Relaxed structures: CaB2S4

In CaB2S4, every S atom was replaced by Se or Te. Each began in the structure of CaB2S4, and the atoms and the lattice relaxed within its symmetry.

CaB2S4 (I4/m), unstable to distortion according to a learned potential, relaxed in HSE06 (our DFT code):
{"group": "I4/m", "cell": {"a": 7.17, "c": 5.148}, "sites": [["B", "4d", 0, 0.5, 0.25], ["Ca", "2a", 0, 0, 0], ["S", "8h", 0.1331, 0.6487, 0.5]]}

CaB2S4 (I4/m), unstable to distortion according to a learned potential, relaxed in MS2 (VASP):
{"group": "I4/m", "cell": {"a": 7.14, "c": 5.151}, "sites": [["B", "4d", 0, 0.5, 0.25], ["Ca", "2a", 0, 0, 0], ["S", "8h", 0.131, 0.6508, 0.5]]}

CaB2Se4 (I4/m), unstable to distortion according to a learned potential, relaxed in PBEsol (our DFT code):
{"group": "I4/m", "cell": {"a": 7.359, "c": 5.429}, "sites": [["B", "4d", 0, 0.5, 0.25], ["Ca", "2a", 0, 0, 0], ["Se", "8h", 0.1357, 0.6624, 0.5]]}

CaB2Se4 (I4/m), unstable to distortion according to a learned potential, relaxed in r2SCAN (our DFT code):
{"group": "I4/m", "cell": {"a": 7.494, "c": 5.495}, "sites": [["B", "4d", 0, 0.5, 0.25], ["Ca", "2a", 0, 0, 0], ["Se", "8h", 0.1365, 0.6556, 0.5]]}

CaB2Se4 (I4/m), unstable to distortion according to a learned potential, relaxed in MS2 (VASP):
{"group": "I4/m", "cell": {"a": 7.487, "c": 5.488}, "sites": [["B", "4d", 0, 0.5, 0.25], ["Ca", "2a", 0, 0, 0], ["Se", "8h", 0.1346, 0.6554, 0.5]]}

CaB2Te4 (I4/m), unstable to distortion according to a learned potential, relaxed in PBEsol (our DFT code):
{"group": "I4/m", "cell": {"a": 7.899, "c": 5.973}, "sites": [["B", "4d", 0, 0.5, 0.25], ["Ca", "2a", 0, 0, 0], ["Te", "8h", 0.139, 0.6672, 0.5]]}

CaB2Te4 (I4/m), unstable to distortion according to a learned potential, relaxed in r2SCAN (our DFT code):
{"group": "I4/m", "cell": {"a": 8.095, "c": 6.081}, "sites": [["B", "4d", 0, 0.5, 0.25], ["Ca", "2a", 0, 0, 0], ["Te", "8h", 0.1403, 0.6578, 0.5]]}

CaB2Te4 (I4/m), unstable to distortion according to a learned potential, relaxed in MS2 (VASP):
{"group": "I4/m", "cell": {"a": 8.049, "c": 6.023}, "sites": [["B", "4d", 0, 0.5, 0.25], ["Ca", "2a", 0, 0, 0], ["Te", "8h", 0.1381, 0.6604, 0.5]]}

CaB2Se4 (I4/m), held on the lattice of CaB2S4, relaxed in HSE06 (our DFT code):
{"group": "I4/m", "cell": {"a": 7.17, "c": 5.148}, "sites": [["B", "4d", 0, 0.5, 0.25], ["Ca", "2a", 0, 0, 0], ["Se", "8h", 0.1334, 0.675, 0.5]]}

CaB2Se4 (I4/m), held on the lattice of CaB2S4, relaxed in PBEsol (our DFT code):
{"group": "I4/m", "cell": {"a": 7.023, "c": 5.095}, "sites": [["B", "4d", 0, 0.5, 0.25], ["Ca", "2a", 0, 0, 0], ["Se", "8h", 0.1336, 0.6836, 0.5]]}

CaB2Se4 (I4/m), held on the lattice of CaB2S4, relaxed in r2SCAN (our DFT code):
{"group": "I4/m", "cell": {"a": 7.136, "c": 5.144}, "sites": [["B", "4d", 0, 0.5, 0.25], ["Ca", "2a", 0, 0, 0], ["Se", "8h", 0.1337, 0.6775, 0.5]]}

CaB2Se4 (I4/m), held on the lattice of CaB2S4, relaxed in MS2 (VASP):
{"group": "I4/m", "cell": {"a": 7.141, "c": 5.151}, "sites": [["B", "4d", 0, 0.5, 0.25], ["Ca", "2a", 0, 0, 0], ["Se", "8h", 0.1323, 0.6768, 0.5]]}
